Magnetic moments of La2Fe2Zn3Bi (Cmcm)

The starting structure is that of La2Zn5Pb (Cmcm), with the Zn on one of its sites replaced by Fe, and Pb replaced by Bi.

VASP relaxed the atoms and the lattice in PBE, with PBE PAW potentials (Fe_pv, Zn, La, Bi), a 520 eV cutoff, Gaussian smearing of 0.1 eV and 6×6×3 k-points along the computed cell's own vectors. The spins are collinear and spin–orbit coupling is left out, so no moment has an orbital part. An atom's moment is the part within a sphere round it, so the atoms' moments needn't add up to the cell's. In a test, such moments on V to Ni lay typically 0.2 to 0.4 μB from measured ordered moments. In a test, a search of spin orders like the one below ended with antiparallel spins for three in four known antiferromagnets, and with parallel ones for seven in eight ferromagnets.

Computing times, on virtual CPUs of a shared Intel Xeon server
Method | k-points | Work | Runs | Total CPU time
PBE (VASP) | 6×6×3 | 1 cell of 16 atoms, relaxed | 5 | 6.9 h
A total includes any relaxation, mostly from another method's geometry, and further runs for band edges, spin states, other properties or references, whose cells and meshes can differ.

The PBE formation energy is against the pure elements, each relaxed by the same method, and has no fitted corrections. In a test on known compounds, such values lay typically 0.05 eV per atom from measured enthalpies, and over 0.18 in one case of ten. It doesn't show whether the crystal is stable against other compounds.

The crystal is orthorhombic, Cmcm (No. 63), with a = 4.532 Å, b = 16.554 Å, c = 9.160 Å. These and the sites are of the conventional cell, and the computed one has 16 atoms.

Element | Site | Position | Spin moment in PBE (μB)
Fe | 8f | 0, 0.1762, 0.6273 | 2.26
Zn | 8f | 0, 0.6722, 0.0079 | −0.04
Zn | 4c | 0, 0.3907, 1/4 | −0.04
La | 4c | 0, 0.2094, 1/4 | −0.11
La | 4a | 0, 0, 0 | −0.12
Bi | 4c | 0, 0.5592, 1/4 | 0.00

Net spin moment of the 16-atom cell: PBE gives 7.62 μB
Formation energy: PBE gives −0.220 eV/atom
Volume: PBE gives 21.48 Å³ per atom

In PBE the state given has parallel spins, and no gap or one of under 0.1 eV. Its spins started with sizes of 3 μB on Fe. The crystal was first relaxed from a start with parallel spins, and two other patterns of signs were then tried at that geometry. The first state is the one given. The nearest other had antiparallel spins that cancel, and lay 86 meV per atom of Fe above it. An order that wasn't tried may lie lower. The relaxation kept the symmetry of the atoms and their starting spins. Any distortions of under 0.02 Å were then averaged out.